Ba2ZrSTeSe2 (Immm)

This crystal was derived from Ba2ZrSSe3 (Immm) by replacing 33.3% of the Se by Te in an ordered pattern.

Method
We optimised the atoms and lattice with plane-wave HSE06 in VASP, keeping the symmetry. For comparison we relaxed it with r2SCAN (VASP) and the machine-learned potential PET-OMat-S.

Computing times, on virtual CPUs of a shared Intel Xeon server
Method | k-points | One run
HSE06 (VASP) | 3×3×3 | 5.3 min on 8 CPUs
r2SCAN (VASP) | 5×5×5 | 5.4 min on 1 CPU
MS0 (VASP) | 5×5×5 | 4.1 min on 2 CPUs
MN12-SX (VASP) | 3×3×3 | 4.3 min on 8 CPUs
PET-OMat-S | n/a | under 1 s on 1 CPU
One run is the wall time to compute the 7-atom cell from scratch, at fixed geometry with those k-points, plus any analysis of its bands, orbitals and charges, which differs between methods. Semilocal runs correct the energies, forces and stresses of HSE06 (VASP) for a coarse k-mesh, and a single run's time leaves them out.

A machine-learned potential finds that this structure, once disturbed, distorts and gains at least 43 meV per atom. Spin-orbit coupling is left out of the properties listed below, though the crystal holds Te. The formation energy's elemental references include the S8 molecule. The HSE06 k-mesh is coarse, which can put its gap about 0.05 eV off.

Structure
The crystal is orthorhombic (Immm). Its primitive cell in fractional coordinates:
a, b, c = 4.954, 5.556, 9.103 Å; α, β, γ = 107.77°, 105.79°, 90°
S 0.5 0 0
Te 0 0.5 0
Se 0.8368 0.8368 0.6735
Se 0.1632 0.1632 0.3265
Zr 0 0 0
Ba 0.6466 0.6466 0.2931
Ba 0.3534 0.3534 0.7069

Properties
Property | Method and value
Band gap (eV) | HSE06 gives 0.93, r2SCAN gives 0.63
Formation energy (eV/atom) | HSE06 gives −1.836, r2SCAN gives −1.911, PET-OMat-S gives −1.616
Volume per atom (Å³) | HSE06 gives 32.67, r2SCAN gives 33.01, PET-OMat-S gives 33.39

In HSE06 the gap is direct; the valence edge is mainly Te p and Se p; the conduction edge is mainly Zr d. PBEsol in the program VASP disagrees on the band gap, giving 0.16 eV. Local-orbital PBEsol in the program SIESTA disagrees on the band gap, giving 0.23 eV. mBJ in the program VASP has no result, as it failed a test of convergence.

Stability
At 0 K, PET-OMat-S finds it unstable, with imaginary vibration at the zone centre (down to 55i cm⁻¹).